Relaxed structures: TaTe4

Films of TaTe4 with (110) faces were cut to different thicknesses. Each has the bulk's composition, and bare surfaces. The in-plane lattice was held at the bulk's, and all atoms relaxed.

TaTe4 (P4/mcc), relaxed in PBEsol (GPAW):
{"group": "P4/mcc", "cell": {"a": 6.489, "c": 6.771}, "sites": [["Ta", "2a", 0, 0, 0.25], ["Te", "8m", 0.1448, 0.3247, 0.5]]}

The (110) surface of TaTe4 (P4/mcc), 9.2 Å film, relaxed in PBEsol (GPAW):
20
Lattice="6.7726 0 0 0 9.1756 0 0 0 21.9158" pbc="T T F"
Te 3.386 3.949 6.772
Te 0 5.227 6.772
Te 0 2.6 7.821
Te 3.386 6.575 7.821
Ta 1.693 4.588 8.947
Ta 5.079 4.588 8.947
Te 3.386 2.373 9.529
Te 0 6.803 9.529
Te 0 0.893 10.769
Te 3.386 8.282 10.769
Te 0 3.694 11.147
Te 3.386 5.481 11.147
Te 3.386 2.215 12.387
Te 0 6.96 12.387
Ta 1.693 0 12.969
Ta 5.079 0 12.969
Te 0 1.988 14.095
Te 3.386 7.188 14.095
Te 3.386 0.639 15.144
Te 0 8.536 15.144

The (110) surface of TaTe4 (P4/mcc), 13.8 Å film, relaxed in PBEsol (GPAW):
30
Lattice="6.7726 0 0 0 9.1756 0 0 0 26.5184" pbc="T T F"
Te 3.386 4.019 6.672
Te 0 5.157 6.672
Te 0 2.586 7.671
Te 3.386 6.589 7.671
Ta 1.693 4.588 8.857
Ta 5.079 4.588 8.857
Te 3.386 2.368 9.487
Te 0 6.807 9.487
Te 0 3.789 11.023
Te 3.386 5.387 11.023
Te 0 0.898 11.117
Te 3.386 8.277 11.117
Te 3.386 2.123 12.397
Te 0 7.053 12.397
Ta 1.693 0 13.259
Ta 5.079 0 13.259
Te 0 2.123 14.122
Te 3.386 7.053 14.122
Te 3.386 0.898 15.401
Te 0 8.277 15.401
Te 3.386 3.789 15.496
Te 0 5.387 15.496
Te 0 2.368 17.032
Te 3.386 6.807 17.032
Ta 1.693 4.588 17.661
Ta 5.079 4.588 17.661
Te 3.386 2.586 18.848
Te 0 6.589 18.848
Te 0 4.019 19.847
Te 3.386 5.157 19.847

The (110) surface of TaTe4 (P4/mcc), 18.4 Å film, relaxed in PBEsol (GPAW):
40
Lattice="6.7726 0 0 0 9.1756 0 0 0 31.121" pbc="T T F"
Te 3.386 4.035 6.677
Te 0 5.141 6.677
Te 0 2.573 7.718
Te 3.386 6.603 7.718
Ta 1.693 4.588 8.866
Ta 5.079 4.588 8.866
Te 3.386 2.389 9.531
Te 0 6.787 9.531
Te 0 0.892 11.022
Te 0 3.763 11.04
Te 3.386 5.413 11.04
Te 3.386 8.283 11.022
Te 3.386 2.158 12.423
Te 0 7.018 12.423
Ta 1.693 0 13.188
Ta 5.079 0 13.188
Te 0 2.134 14.073
Te 3.386 7.042 14.073
Te 3.386 0.818 15.333
Te 0 8.357 15.333
Te 3.386 3.769 15.789
Te 0 5.406 15.789
Te 0 2.454 17.048
Te 3.386 6.722 17.048
Ta 1.693 4.588 17.933
Ta 5.079 4.588 17.933
Te 3.386 2.43 18.698
Te 0 6.746 18.698
Te 0 0.825 20.081
Te 0 3.696 20.099
Te 3.386 5.48 20.099
Te 3.386 8.351 20.081
Te 3.386 2.199 21.59
Te 0 6.977 21.59
Ta 1.693 0 22.255
Ta 5.079 0 22.255
Te 0 2.015 23.403
Te 3.386 7.161 23.403
Te 3.386 0.553 24.444
Te 0 8.623 24.444
